Relaxed structures: TiWCo3Al3

One point defect at a time was put into TiWCo3Al3: Ti vacancy; Co vacancy (next to 4 Al, 4 Co and 4 W); W-on-Co antisite (next to 4 Al, 4 Co and 4 W). The perfect cell has 32 atoms. Its lattice was held, and the atoms relaxed.

A neutral Ti vacancy in TiWCo3Al3 (P-4m2), 32-atom cell, spin-polarized, relaxed in r2SCAN:
{"group": "I-4m2", "cell": {"a": 7.516, "c": 15.388}, "sites": [["Al", "8g", 0.2333, 0.2333, 0], ["Al", "8i", 0, 0.2418, 0.1309], ["Al", "8i", 0, 0.2514, 0.6279], ["Co", "8h", 0.2483, 0.2517, 0.25], ["Co", "8i", 0, 0.2524, 0.868], ["Co", "8i", 0, 0.2529, 0.3758], ["Ti", "2b", 0, 0, 0.5], ["Ti", "4f", 0, 0.5, 0.001], ["W", "2c", 0, 0.5, 0.25], ["W", "2d", 0, 0.5, 0.75], ["W", "4e", 0, 0, 0.2537]]}

A neutral Ti vacancy in TiWCo3Al3 (P-4m2), 32-atom cell, spin-polarized, relaxed in PBEsol:
{"group": "I-4m2", "cell": {"a": 7.467, "c": 14.766}, "sites": [["Al", "8g", 0.2342, 0.2342, 0], ["Al", "8i", 0, 0.2365, 0.1314], ["Al", "8i", 0, 0.2541, 0.6272], ["Co", "8h", 0.2473, 0.2527, 0.25], ["Co", "8i", 0, 0.2521, 0.38], ["Co", "8i", 0, 0.2561, 0.8704], ["Ti", "2b", 0, 0, 0.5], ["Ti", "4f", 0, 0.5, 0.0048], ["W", "2c", 0, 0.5, 0.25], ["W", "2d", 0, 0.5, 0.75], ["W", "4e", 0, 0, 0.2558]]}

A neutral Co vacancy (next to 4 Al, 4 Co and 4 W) in TiWCo3Al3 (P-4m2), 32-atom cell, spin-polarized, relaxed in r2SCAN:
{"group": "I-4m2", "cell": {"a": 7.516, "c": 15.388}, "sites": [["Al", "2c", 0, 0.5, 0.25], ["Al", "2d", 0, 0.5, 0.75], ["Al", "4e", 0, 0, 0.2566], ["Al", "8i", 0, 0.2396, 0.1211], ["Al", "8i", 0, 0.2552, 0.6165], ["Co", "2a", 0, 0, 0], ["Co", "4f", 0, 0.5, 0.0037], ["Co", "8i", 0, 0.2484, 0.8739], ["Co", "8i", 0, 0.256, 0.3797], ["Ti", "8h", 0.2488, 0.2512, 0.75], ["W", "8g", 0.2453, 0.2453, 0]]}

A neutral Co vacancy (next to 4 Al, 4 Co and 4 W) in TiWCo3Al3 (P-4m2), 32-atom cell, spin-polarized, relaxed in PBEsol (doubtful):
{"group": "I-4m2", "cell": {"a": 7.467, "c": 14.766}, "sites": [["Al", "2c", 0, 0.5, 0.25], ["Al", "2d", 0, 0.5, 0.75], ["Al", "4e", 0, 0, 0.2529], ["Al", "8i", 0, 0.2479, 0.6185], ["Al", "8i", 0, 0.2479, 0.1199], ["Co", "2a", 0, 0, 0], ["Co", "4f", 0, 0.5, 0.5025], ["Co", "8i", 0, 0.2482, 0.8711], ["Co", "8i", 0, 0.252, 0.3794], ["Ti", "8h", 0.2498, 0.2502, 0.25], ["W", "8g", 0.2483, 0.2483, 0]]}

A neutral W-on-Co antisite (next to 4 Al, 4 Co and 4 W) in TiWCo3Al3 (P-4m2), 32-atom cell, spin-polarized, relaxed in r2SCAN:
{"group": "I-4m2", "cell": {"a": 7.516, "c": 15.388}, "sites": [["Al", "2c", 0, 0.5, 0.25], ["Al", "2d", 0, 0.5, 0.75], ["Al", "4e", 0, 0, 0.257], ["Al", "8i", 0, 0.2404, 0.1223], ["Al", "8i", 0, 0.2691, 0.6201], ["Co", "2a", 0, 0, 0], ["Co", "4f", 0, 0.5, 0.0047], ["Co", "8i", 0, 0.249, 0.8728], ["Co", "8i", 0, 0.2513, 0.3769], ["Ti", "8h", 0.2494, 0.2506, 0.75], ["W", "2b", 0, 0, 0.5], ["W", "8g", 0.2445, 0.2445, 0]]}

A neutral W-on-Co antisite (next to 4 Al, 4 Co and 4 W) in TiWCo3Al3 (P-4m2), 32-atom cell, spin-polarized, relaxed in PBEsol (doubtful):
{"group": "I-4m2", "cell": {"a": 7.467, "c": 14.766}, "sites": [["Al", "2c", 0, 0.5, 0.25], ["Al", "2d", 0, 0.5, 0.75], ["Al", "4e", 0, 0, 0.2526], ["Al", "8i", 0, 0.2497, 0.1208], ["Al", "8i", 0, 0.2676, 0.6207], ["Co", "2a", 0, 0, 0], ["Co", "4f", 0, 0.5, 0.0043], ["Co", "8i", 0, 0.2462, 0.8725], ["Co", "8i", 0, 0.2504, 0.3662], ["Ti", "8h", 0.2499, 0.2501, 0.75], ["W", "2b", 0, 0, 0.5], ["W", "8g", 0.2472, 0.2472, 0]]}
